Relaxed structures: ThPd4Al8

In ThPd4Al8, one Pd atom in 8 was replaced by Fe or Ag. All runs used one cell of 26 atoms, in which the atoms and the lattice relaxed.

Fe substituting for Pd in ThPd4Al8 (C2/m), 1 in 8, relaxed in r2SCAN:
26
Lattice="-4.4184 4.4225 2.6846 4.4256 4.4263 2.6903 4.4187 4.4197 -8.0486" pbc="T T T"
Al 2.461 4.414 -5.354
Al 4.414 6.416 -5.374
Al 5.753 8.844 -5.347
Pd 2.211 6.633 -4.022
Pd 6.633 6.635 -4.019
Al 0.008 6.85 -2.669
Al 4.424 7.521 -2.669
Al 1.962 8.851 -2.689
Al 4.424 10.17 -2.684
Al 1.324 4.356 -2.598
Th 4.392 4.403 -2.643
Fe 2.211 2.212 -1.34
Pd -2.201 6.634 -1.313
Pd 2.217 6.653 -1.323
Al 0.065 3.095 -0.099
Al 2.44 4.391 -0.036
Al 4.473 6.377 0.047
Al 3.095 8.847 -0.006
Al -0.061 5.75 0.104
Pd 2.204 2.211 1.319
Pd 2.215 6.636 1.348
Th -4.388 4.442 2.648
Al -1.32 4.489 2.604
Al -0.043 6.895 2.649
Al 1.989 8.881 2.731
Pd 2.212 6.619 4.019

Fe substituting for Pd in ThPd4Al8 (C2/m), 1 in 8, relaxed in PBEsol:
26
Lattice="-4.406 4.4084 2.6747 4.41 4.4103 2.6781 4.4058 4.405 -8.0188" pbc="T T T"
Al 4.4 6.386 -5.356
Al 2.465 4.399 -5.333
Al 5.743 8.815 -5.331
Pd 2.204 6.611 -4.007
Pd 6.612 6.612 -4.005
Al 0.007 6.835 -2.658
Al 4.41 7.487 -2.66
Al 1.942 8.822 -2.681
Al 4.408 10.144 -2.676
Al 1.328 4.342 -2.596
Th 4.381 4.391 -2.64
Fe 2.204 2.204 -1.335
Pd -2.195 6.609 -1.309
Pd 2.212 6.631 -1.32
Al 0.063 3.075 -0.092
Al 2.44 4.379 -0.04
Al 4.455 6.343 0.047
Al 3.075 8.817 -0.005
Al -0.061 5.741 0.097
Pd 2.197 2.207 1.313
Pd 2.206 6.613 1.341
Th -4.379 4.425 2.644
Al -1.327 4.474 2.6
Al -0.043 6.883 2.636
Al 1.972 8.848 2.722
Pd 2.2 6.595 4.003

Ag substituting for Pd in ThPd4Al8 (C2/m), 1 in 8, relaxed in r2SCAN:
26
Lattice="-4.4542 4.4557 2.709 4.4578 4.4538 2.718 4.4469 4.4477 -8.1261" pbc="T T T"
Pd 2.226 6.674 -6.766
Al 2.461 4.449 -5.422
Al 4.458 6.408 -5.403
Al 3.126 8.857 -5.364
Al 5.793 8.888 -5.412
Pd 2.22 2.228 -4.05
Pd 2.222 6.677 -4.061
Pd 6.678 6.676 -4.056
Al 1.319 4.498 -2.757
Al -0.013 6.947 -2.718
Al 4.454 7.565 -2.716
Al 1.984 8.906 -2.699
Al 4.449 10.243 -2.687
Ag 2.226 2.225 -1.352
Pd 2.219 6.68 -1.355
Al 0.034 5.777 -0.068
Th 0.002 0.005 -0.002
Al 2.486 4.475 0.031
Al 4.425 6.451 -0.021
Th -0.004 8.901 0.007
Al 3.109 8.92 0.009
Al -0.036 3.13 0.073
Pd 2.228 6.68 1.361
Al 0.031 6.91 2.744
Al 1.97 8.886 2.692
Pd -2.222 6.679 4.055

Ag substituting for Pd in ThPd4Al8 (C2/m), 1 in 8, relaxed in PBEsol:
26
Lattice="-4.4384 4.4392 2.6983 4.4437 4.4388 2.7077 4.4322 4.4317 -8.0927" pbc="T T T"
Pd 2.219 6.65 -6.738
Al 2.463 4.433 -5.399
Al 4.443 6.373 -5.382
Al 5.783 8.857 -5.39
Al 3.108 8.826 -5.347
Pd 2.214 2.22 -4.034
Pd 2.216 6.653 -4.043
Pd 6.657 6.653 -4.039
Al 1.324 4.48 -2.739
Al -0.011 6.933 -2.705
Al 4.441 7.53 -2.702
Al 1.968 8.874 -2.687
Al 4.435 10.215 -2.677
Ag 2.219 2.218 -1.346
Pd 2.213 6.656 -1.349
Al 0.035 5.764 -0.058
Th 0.002 0.005 -0.002
Al 2.492 4.457 0.031
Al 4.414 6.417 -0.02
Th -0.002 8.869 0.007
Al 3.093 8.888 0.011
Al -0.035 3.11 0.064
Pd 2.222 6.657 1.357
Al 0.03 6.896 2.734
Al 1.951 8.856 2.682
Pd -2.214 6.654 4.04
